Computed properties of InGa2Al3P6 (R3)

InGa2Al3P6 was derived from InGa2Al3As6 (R3; itself made from AlAs by substitution) by replacing As by P.

Structure relaxed by r2SCAN in the program VASP. Also run on that structure: the hybrid HSE06 (VASP). Relaxed separately: PBEsol (VASP).

Computing times, on virtual CPUs of a shared Intel Xeon server
Method | k-points | One run
r2SCAN (VASP) | 4×4×4 | 4.6 min on 1 CPU
PBEsol (VASP) | 4×4×4 | 89 s on 1 CPU
mBJ (VASP) | 4×4×4 | 3.8 min on 1 CPU
MS1 (VASP) | 4×4×4 | 4.6 min on 1 CPU
HSE06 (VASP) | 2×2×2 | 53 s on 8 CPUs
One run is the wall time to compute the 12-atom cell from scratch, at fixed geometry with those k-points, plus any analysis of its bands, orbitals and charges, which differs between methods.

The formation energy's elemental references include orthorhombic P.

The crystal is trigonal (R3). Its primitive cell in fractional coordinates:
a, b, c = 7.512, 7.512, 7.512 Å; α, β, γ = 53.5°, 53.5°, 53.5°
Al 0.0008 0.3288 0.6705
Al 0.6705 0.0008 0.3288
Al 0.3288 0.6705 0.0008
Ga 0.1679 0.1679 0.1679
Ga 0.8307 0.8307 0.8307
P 0.8943 0.1895 0.5464
P 0.369 0.369 0.369
P 0.5464 0.8943 0.1895
P 0.0439 0.0439 0.0439
P 0.1895 0.5464 0.8943
P 0.7062 0.7062 0.7062
In 0.5001 0.5001 0.5001

Band gap (eV): r2SCAN gives 1.86, HSE06 gives 2.29, PBEsol gives 1.44
Formation energy (eV/atom): r2SCAN gives −0.593, PBEsol gives −0.443
Volume per atom (Å³): r2SCAN gives 21.18, PBEsol gives 21.07
Mean static permittivity: PBEsol gives 11.7
Bulk modulus (GPa): r2SCAN gives 86, PBEsol gives 82

In r2SCAN the gap is indirect; the valence edge is mainly P p. The hybrid LC-ωPBE in the program VASP has no result, as it failed a test of convergence.

At 0 K, PBEsol finds no imaginary vibration at the zone centre.